Relaxed structures: Sr8Pd5Au

The amount of Ag in Sr8Pd5Au was varied, by putting it in place of one Pd atom (site 1 of 2) in cells of 56, 28 and 14 atoms. In each cell the atoms and the lattice relaxed.

Ag substituting for Pd (site 1 of 2) in Sr8Pd5Au (I-4), 5% Ag, relaxed in r2SCAN:
{"group": "I-4", "cell": {"a": 13.376, "c": 18.79}, "sites": [["Ag", "2a", 0, 0, 0], ["Au", "8g", 0.2491, 0.2493, 0.6249], ["Pd", "2b", 0, 0, 0.5], ["Pd", "2c", 0, 0.5, 0.25], ["Pd", "2d", 0, 0.5, 0.75], ["Pd", "8g", 0.0582, 0.3093, 0.9378], ["Pd", "8g", 0.0597, 0.811, 0.687], ["Pd", "8g", 0.0601, 0.8124, 0.1867], ["Pd", "8g", 0.0611, 0.3105, 0.4379], ["Sr", "8g", 0.0565, 0.8759, 0.3431], ["Sr", "8g", 0.0566, 0.3764, 0.5944], ["Sr", "8g", 0.0577, 0.874, 0.8421], ["Sr", "8g", 0.0579, 0.3762, 0.0937], ["Sr", "8g", 0.1215, 0.8129, 0.5309], ["Sr", "8g", 0.1247, 0.3127, 0.2813], ["Sr", "8g", 0.1248, 0.3121, 0.7816], ["Sr", "8g", 0.1298, 0.8044, 0.0321]]}

Ag substituting for Pd (site 1 of 2) in Sr8Pd5Au (I-4), 5% Ag, relaxed in PBEsol:
{"group": "I-4", "cell": {"a": 13.176, "c": 18.512}, "sites": [["Ag", "2a", 0, 0, 0], ["Au", "8g", 0.249, 0.2493, 0.625], ["Pd", "2b", 0, 0, 0.5], ["Pd", "2c", 0, 0.5, 0.25], ["Pd", "2d", 0, 0.5, 0.75], ["Pd", "8g", 0.0587, 0.3094, 0.9379], ["Pd", "8g", 0.0599, 0.811, 0.687], ["Pd", "8g", 0.0602, 0.8124, 0.1867], ["Pd", "8g", 0.0611, 0.3105, 0.438], ["Sr", "8g", 0.0553, 0.8761, 0.3439], ["Sr", "8g", 0.0554, 0.3765, 0.5951], ["Sr", "8g", 0.0565, 0.8741, 0.8428], ["Sr", "8g", 0.0567, 0.3764, 0.0946], ["Sr", "8g", 0.1215, 0.8113, 0.5303], ["Sr", "8g", 0.1247, 0.3112, 0.2808], ["Sr", "8g", 0.1248, 0.3107, 0.781], ["Sr", "8g", 0.1294, 0.8031, 0.0315]]}

Ag substituting for Pd (site 1 of 2) in Sr8Pd5Au (I-4), 5% Ag, relaxed in HSE06:
{"group": "I-4", "cell": {"a": 13.516, "c": 18.955}, "sites": [["Ag", "2a", 0, 0, 0], ["Au", "8g", 0.249, 0.2492, 0.6248], ["Pd", "2b", 0, 0, 0.5], ["Pd", "2c", 0, 0.5, 0.25], ["Pd", "2d", 0, 0.5, 0.75], ["Pd", "8g", 0.0575, 0.3088, 0.9377], ["Pd", "8g", 0.0592, 0.8107, 0.6869], ["Pd", "8g", 0.0598, 0.8123, 0.1865], ["Pd", "8g", 0.0611, 0.3103, 0.4379], ["Sr", "8g", 0.0571, 0.8759, 0.3425], ["Sr", "8g", 0.0572, 0.3763, 0.5939], ["Sr", "8g", 0.0585, 0.8739, 0.8416], ["Sr", "8g", 0.0588, 0.3763, 0.093], ["Sr", "8g", 0.1211, 0.8142, 0.5313], ["Sr", "8g", 0.1248, 0.3139, 0.2817], ["Sr", "8g", 0.1249, 0.3132, 0.782], ["Sr", "8g", 0.1305, 0.8046, 0.0325]]}

Ag substituting for Pd (site 1 of 2) in Sr8Pd5Au (I-4), 10% Ag, relaxed in r2SCAN:
{"group": "P-4", "cell": {"a": 9.485, "c": 9.407}, "sites": [["Ag", "1a", 0, 0, 0], ["Au", "2g", 0, 0.5, 0.7511], ["Pd", "1d", 0.5, 0.5, 0.5], ["Pd", "4h", 0.1297, 0.7524, 0.3726], ["Pd", "4h", 0.2484, 0.3685, 0.1238], ["Sr", "4h", 0.0682, 0.6793, 0.0639], ["Sr", "4h", 0.0683, 0.8161, 0.6828], ["Sr", "4h", 0.1884, 0.4385, 0.4366], ["Sr", "4h", 0.3184, 0.4354, 0.8122]]}

Ag substituting for Pd (site 1 of 2) in Sr8Pd5Au (I-4), 10% Ag, relaxed in PBEsol:
{"group": "P-4", "cell": {"a": 9.342, "c": 9.268}, "sites": [["Ag", "1a", 0, 0, 0], ["Au", "2g", 0, 0.5, 0.7508], ["Pd", "1d", 0.5, 0.5, 0.5], ["Pd", "4h", 0.1293, 0.7524, 0.3725], ["Pd", "4h", 0.2482, 0.3688, 0.1235], ["Sr", "4h", 0.0695, 0.8175, 0.6841], ["Sr", "4h", 0.0697, 0.6782, 0.0625], ["Sr", "4h", 0.1869, 0.4372, 0.4377], ["Sr", "4h", 0.3197, 0.4344, 0.8105]]}

Ag substituting for Pd (site 1 of 2) in Sr8Pd5Au (I-4), 10% Ag, relaxed in HSE06:
{"group": "P-4", "cell": {"a": 9.59, "c": 9.487}, "sites": [["Ag", "1a", 0, 0, 0], ["Au", "2g", 0, 0.5, 0.7514], ["Pd", "1d", 0.5, 0.5, 0.5], ["Pd", "4h", 0.1306, 0.7528, 0.3724], ["Pd", "4h", 0.2481, 0.3681, 0.1237], ["Sr", "4h", 0.0677, 0.6795, 0.0648], ["Sr", "4h", 0.0678, 0.8155, 0.6817], ["Sr", "4h", 0.1894, 0.4397, 0.4357], ["Sr", "4h", 0.3177, 0.4365, 0.8132]]}

Ag substituting for Pd (site 1 of 2) in Sr8Pd5Au (I-4), 20% Ag, relaxed in r2SCAN:
{"group": "I-4", "cell": {"a": 9.522, "c": 9.429}, "sites": [["Ag", "2a", 0, 0, 0], ["Au", "2c", 0, 0.5, 0.25], ["Pd", "8g", 0.1326, 0.7494, 0.626], ["Sr", "8g", 0.0663, 0.8157, 0.3169], ["Sr", "8g", 0.067, 0.6798, 0.9351]]}

Ag substituting for Pd (site 1 of 2) in Sr8Pd5Au (I-4), 20% Ag, relaxed in PBEsol:
{"group": "I-4", "cell": {"a": 9.379, "c": 9.286}, "sites": [["Ag", "2a", 0, 0, 0], ["Au", "2c", 0, 0.5, 0.25], ["Pd", "8g", 0.1322, 0.7494, 0.6261], ["Sr", "8g", 0.0676, 0.8172, 0.3155], ["Sr", "8g", 0.0682, 0.6784, 0.9366]]}

Ag substituting for Pd (site 1 of 2) in Sr8Pd5Au (I-4), 20% Ag, relaxed in HSE06:
{"group": "I-4", "cell": {"a": 9.633, "c": 9.511}, "sites": [["Ag", "2a", 0, 0, 0], ["Au", "2c", 0, 0.5, 0.25], ["Pd", "8g", 0.1334, 0.7492, 0.626], ["Sr", "8g", 0.0653, 0.8148, 0.318], ["Sr", "8g", 0.0664, 0.6799, 0.9341]]}
